Relaxed structures: Sc3GaN4

The amount of Si in Sc3GaN4 was varied, by putting it in place of one N atom (site 4 of 5) in cells of 64, 32 and 16 atoms. In each cell the atoms and the lattice relaxed.

Sc3GaN4 (Pmmm), relaxed in r2SCAN:
{"group": "Pmmm", "cell": {"a": 3.135, "b": 4.469, "c": 12.499}, "sites": [["Ga", "2q", 0, 0, 0.1237], ["N", "1b", 0.5, 0, 0], ["N", "1d", 0.5, 0, 0.5], ["N", "2r", 0, 0.5, 0.1234], ["N", "2r", 0, 0.5, 0.3731], ["N", "2s", 0.5, 0, 0.243], ["Sc", "1f", 0.5, 0.5, 0], ["Sc", "1h", 0.5, 0.5, 0.5], ["Sc", "2q", 0, 0, 0.3718], ["Sc", "2t", 0.5, 0.5, 0.2449]]}

Sc3GaN4 (Pmmm), relaxed in PBEsol:
{"group": "Pmmm", "cell": {"a": 3.12, "b": 4.446, "c": 12.429}, "sites": [["Ga", "2q", 0, 0, 0.124], ["N", "1b", 0.5, 0, 0], ["N", "1d", 0.5, 0, 0.5], ["N", "2r", 0, 0.5, 0.1235], ["N", "2r", 0, 0.5, 0.3731], ["N", "2s", 0.5, 0, 0.2441], ["Sc", "1f", 0.5, 0.5, 0], ["Sc", "1h", 0.5, 0.5, 0.5], ["Sc", "2q", 0, 0, 0.372], ["Sc", "2t", 0.5, 0.5, 0.2455]]}

Sc3GaN4 (Pmmm), relaxed in r2SCAN+rVV10:
{"group": "Pmmm", "cell": {"a": 3.13, "b": 4.459, "c": 12.474}, "sites": [["Ga", "2q", 0, 0, 0.1236], ["N", "1b", 0.5, 0, 0], ["N", "1d", 0.5, 0, 0.5], ["N", "2r", 0, 0.5, 0.1233], ["N", "2r", 0, 0.5, 0.373], ["N", "2s", 0.5, 0, 0.2429], ["Sc", "1f", 0.5, 0.5, 0], ["Sc", "1h", 0.5, 0.5, 0.5], ["Sc", "2q", 0, 0, 0.3717], ["Sc", "2t", 0.5, 0.5, 0.245]]}

Si substituting for N (site 4 of 5) in Sc3GaN4 (Pmmm), 3.12% Si, spin-polarized, relaxed in r2SCAN:
64
Lattice="-6.4467 4.5007 -0.0013 6.4136 4.4537 0.0248 -0.0097 -4.5104 -12.7305" pbc="T T T"
Sc -1.5 -2.144 -12.673
N -4.208 0.02 -12.721
Sc -1.734 2.116 -12.583
N 1.881 0.002 -12.487
Sc 1.856 2.231 -12.521
N 4.907 0.021 -12.395
Ga 0.277 -0.08 -11.311
Ga 3.34 -0.106 -11.154
N 0.079 -2.245 -11.147
N -3.194 2.232 -11.084
N 0.044 2.303 -11.11
Ga -3.246 -0.05 -10.976
N 3.309 2.317 -11.036
Ga -0.138 4.371 -10.978
Sc 1.611 -2.253 -9.618
Sc -1.579 -2.218 -9.588
N -4.857 0.008 -9.605
N 1.576 -0.014 -9.581
Sc -1.61 2.176 -9.559
N -1.693 0.003 -9.527
Sc 1.595 2.194 -9.545
N -1.631 4.464 -9.534
N 0 -2.253 -7.989
Sc -3.234 -0.015 -7.993
Sc -0.021 -0.025 -8.016
Sc 3.2 -0.031 -8.021
N -3.234 2.232 -7.975
N -0.017 2.213 -7.965
N 3.19 2.202 -7.956
Sc -0.031 4.456 -7.981
Sc -4.854 2.239 -6.45
N -1.645 -0.026 -6.388
N 1.583 -0.027 -6.402
Sc -1.624 2.217 -6.398
Sc 1.569 2.196 -6.373
Sc 4.805 2.193 -6.385
N 1.54 4.448 -6.355
N -1.634 4.46 -6.374
Sc -0.002 -0.063 -4.757
N -3.22 2.216 -4.843
N -0.028 2.22 -4.763
N 3.156 2.217 -4.79
Sc 3.215 4.425 -4.84
Sc -3.256 4.474 -4.835
Sc -0.047 4.452 -4.802
N -0.037 6.674 -4.806
Sc -4.74 2.16 -3.391
N -1.719 0.047 -3.316
N -4.771 4.422 -3.302
Sc -1.662 2.188 -3.193
Sc 4.563 2.276 -3.184
Sc 1.481 2.148 -3.123
N 1.369 4.443 -3.071
N -1.806 4.462 -3.085
Ga -3.5 4.203 -1.782
Ga -0.338 4.662 -1.788
N -0.031 2.006 -1.573
N -3.151 2.114 -1.596
N 3.126 2.495 -1.583
Ga 2.691 4.455 -1.559
Ga -0.742 0.184 -1.515
Si 0.109 7.063 -1.549
Sc 1.655 2.074 -0.007
N -1.109 4.507 0.01

Si substituting for N (site 4 of 5) in Sc3GaN4 (Pmmm), 3.12% Si, spin-polarized, relaxed in PBEsol:
64
Lattice="-6.3953 4.4733 -0.0101 6.3579 4.4203 0.0428 -0.034 -4.4931 -12.6511" pbc="T T T"
Sc -1.545 -2.132 -12.587
N -4.291 -0.006 -12.621
Sc -1.765 2.157 -12.523
N 1.779 -0.038 -12.413
Sc 1.787 2.178 -12.421
N 4.803 -0.003 -12.311
Ga 0.158 -0.002 -11.176
N 0.043 -2.299 -11.072
Ga 3.237 -0.074 -11.039
N -3.196 2.193 -11.023
N 0.023 2.253 -11.042
N 3.253 2.261 -10.958
Ga -3.231 -0.027 -10.933
Ga -0.137 4.384 -10.932
Sc 1.585 -2.25 -9.543
Sc -1.574 -2.226 -9.521
N -4.811 -0.006 -9.527
N -1.642 -0.011 -9.505
N 1.571 -0.027 -9.512
Sc -1.607 2.174 -9.503
Sc 1.577 2.185 -9.461
N -1.625 4.419 -9.456
Sc -3.209 -0.021 -7.952
Sc -0.022 -0.036 -7.958
Sc 3.17 -0.045 -7.951
N -0.004 -2.246 -7.944
N -3.211 2.201 -7.937
N -0.022 2.189 -7.914
N 3.161 2.175 -7.901
Sc -0.036 4.412 -7.925
N -1.632 -0.037 -6.353
N 1.563 -0.041 -6.352
Sc -4.822 2.21 -6.411
Sc -1.616 2.187 -6.363
Sc 1.547 2.168 -6.323
Sc 4.757 2.163 -6.331
N -1.636 4.418 -6.329
N 1.526 4.404 -6.311
N -3.197 2.2 -4.824
Sc -3.238 4.423 -4.808
Sc -0.056 4.408 -4.773
Sc 3.174 4.375 -4.795
N -0.049 6.607 -4.771
Sc -0.012 -0.076 -4.724
N -0.031 2.19 -4.731
N 3.122 2.185 -4.745
Sc -4.694 2.114 -3.381
N -1.72 0.047 -3.293
N -4.775 4.371 -3.258
Sc -1.657 2.182 -3.186
Sc 4.54 2.22 -3.17
Sc 1.471 2.127 -3.108
N -1.792 4.43 -3.08
N 1.373 4.394 -3.066
Ga -0.315 4.57 -1.759
Ga -3.485 4.202 -1.745
N -3.128 2.095 -1.58
N -0.036 2.057 -1.558
N 3.119 2.438 -1.558
Si 0.128 7.054 -1.559
Ga -0.747 0.224 -1.509
Ga 2.701 4.417 -1.544
Sc 1.608 2.101 0.012
N -1.172 4.5 0.013

Si substituting for N (site 4 of 5) in Sc3GaN4 (Pmmm), 6.25% Si, spin-polarized, relaxed in r2SCAN:
32
Lattice="-3.2181 4.3852 0 -3.2181 -4.3852 0 3.2181 0 13.6102" pbc="T T T"
Sc -1.664 -2.193 0.45
Sc -1.554 2.193 0.45
N -4.827 0 0.613
N -1.609 0 0.613
Ga -3.218 0.048 1.758
Ga 0 -0.048 1.758
N -3.218 -2.193 1.952
N -3.218 2.193 1.951
Sc -1.61 -2.193 3.482
Sc -1.608 2.193 3.482
N -4.827 0 3.642
N -1.609 0 3.642
Sc -3.218 0.001 5.034
Sc 0 -0.001 5.034
N -3.218 -2.193 5.168
N -3.218 2.193 5.17
Sc -1.611 -2.193 6.662
Sc -1.607 2.193 6.662
N -1.609 0 6.805
N 1.609 0 6.805
Sc -3.218 -0.013 8.253
Sc 0 0.013 8.253
N 0 -2.193 8.41
N 0 2.193 8.393
Sc -1.589 -2.193 9.878
Sc -1.629 2.193 9.878
N -1.609 0 9.982
N 1.609 0 9.982
Ga 0 -0.159 11.299
Ga -3.218 0.159 11.299
N 0 -2.193 11.737
Si 0 2.193 12.045

Si substituting for N (site 4 of 5) in Sc3GaN4 (Pmmm), 6.25% Si, spin-polarized, relaxed in PBEsol:
32
Lattice="-3.192 4.385 0 -3.192 -4.385 0 3.192 0 13.3263" pbc="T T T"
Sc -1.68 -2.192 0.388
Sc -1.512 2.192 0.388
N -4.788 0 0.504
N -1.596 0 0.504
Ga 0 -0.065 1.703
Ga -3.192 0.065 1.703
N -3.192 -2.192 1.885
N -3.192 2.192 1.875
Sc -1.595 -2.192 3.395
Sc -1.597 2.192 3.395
N -4.788 0 3.516
N -1.596 0 3.516
Sc -3.192 0.001 4.93
Sc 0 -0.001 4.93
N -3.192 -2.192 5.043
N -3.192 2.192 5.043
Sc -1.6 -2.192 6.54
Sc -1.592 2.192 6.54
N -4.788 0 6.656
N -1.596 0 6.656
Sc -3.192 -0.015 8.121
Sc 0 0.015 8.121
N 0 -2.192 8.247
N 0 2.192 8.226
Sc -1.571 -2.192 9.706
Sc -1.621 2.192 9.706
N -1.596 0 9.805
N 1.596 0 9.805
Ga 0 -0.168 11.167
Ga -3.192 0.168 11.167
N 0 -2.192 11.593
Si 0 2.192 11.791

Si substituting for N (site 4 of 5) in Sc3GaN4 (Pmmm), 12.5% Si, spin-polarized, relaxed in r2SCAN:
16
Lattice="3.2002 0 0 0 4.3973 0 0 0 14.5134" pbc="T T T"
Sc 1.6 2.199 0.799
N 1.6 0 0.99
Ga 0 0 2.101
N 0 2.199 2.294
Sc 1.6 2.199 3.829
N 1.6 0 4.019
Sc 0 0 5.397
N 0 2.199 5.543
Sc 1.6 2.199 7.013
N 1.6 0 7.171
Sc 0 0 8.623
N 0 2.199 8.809
Sc 1.6 2.199 10.239
N 1.6 0 10.301
Ga 0 0 11.633
Si 0 2.199 12.832

Si substituting for N (site 4 of 5) in Sc3GaN4 (Pmmm), 12.5% Si, spin-polarized, relaxed in PBEsol:
16
Lattice="3.1759 0 0 0 4.3807 0 0 0 14.384" pbc="T T T"
Sc 1.588 2.19 0.796
N 1.588 0 0.96
Ga 0 0 2.104
N 0 2.19 2.276
Sc 1.588 2.19 3.805
N 1.588 0 3.97
Sc 0 0 5.359
N 0 2.19 5.486
Sc 1.588 2.19 6.96
N 1.588 0 7.093
Sc 0 0 8.551
N 0 2.19 8.722
N 1.588 0 10.19
Sc 1.588 2.19 10.154
Ga 0 0 11.531
Si 0 2.19 12.733

Si substituting for N (site 4 of 5) in Sc3GaN4 (Pmmm), 12.5% Si, spin-polarized, relaxed in r2SCAN+rVV10:
16
Lattice="3.1913 0 0 0 4.3917 0 0 0 14.4562" pbc="T T T"
Sc 1.596 2.196 0.791
N 1.596 0 0.975
Ga 0 0 2.096
N 0 2.196 2.284
Sc 1.596 2.196 3.812
N 1.596 0 3.993
Sc 0 0 5.376
N 0 2.196 5.519
Sc 1.596 2.196 6.989
N 1.596 0 7.139
Sc 0 0 8.593
N 0 2.196 8.775
Sc 1.596 2.196 10.208
N 1.596 0 10.263
Ga 0 0 11.594
Si 0 2.196 12.787
